Crystal record: RuRh3Ni2 (C2/m)

This crystal was built from RuRh3Co2 (C2/m; itself made from Rh by substitution) by replacing Co by Ni.

We optimised the atoms and lattice with plane-wave PBEsol in VASP, keeping the symmetry. We then ran PBE (GPAW) on the result. For comparison we relaxed it with the machine-learned potential PET-OMat-S.

Computing times, on virtual CPUs of a shared server
Method | k-points | One run
PBEsol (VASP) | 9×9×8 | not given
PBE (GPAW) | 9×9×8 | 5.6 min on 8 CPUs
PET-OMat-S | n/a | under 1 s on 1 CPU
One run is the wall time to compute the 6-atom cell from scratch, at fixed geometry with those k-points, plus any analysis of its bands, orbitals and charges, which differs between methods.

The density of states is a broadened average over interpolated bands, and can be 20% or more from the value at the Fermi level itself. The spins were started parallel, and another order may lie lower.

data_RuRh3Ni2
_symmetry_space_group_name_H-M 'C2/m'
_symmetry_Int_Tables_number 12
_cell_length_a 4.559
_cell_length_b 7.836
_cell_length_c 4.493
_cell_angle_alpha 90
_cell_angle_beta 109.91
_cell_angle_gamma 90
loop_
_atom_site_label
_atom_site_fract_x
_atom_site_fract_y
_atom_site_fract_z
Ni1 0 0.3378 0
Ru1 0 0.5 0.5
Rh1 0 0 0
Rh2 0 0.1688 0.5

At 0 K, PET-OMat-S finds no imaginary vibration in a supercell of 48 atoms. In PBEsol it is unstable against its elements.

Property | PBEsol | PET-OMat-S | PBE
Formation energy (eV/atom) | 0.084 | 0.078 | n/a
Spin moment per atom (μB) | 0.10 | n/a | 0.00
Volume per atom (Å³) | 12.57 | 13.06 | n/a
Bulk modulus (GPa) | n/a | 231 | n/a
Density of states at E_F (states/eV per atom) | 1.65 | n/a | 1.66

It has no band gap in PBEsol, and the states at the Fermi level are mainly Rh d and Ni d.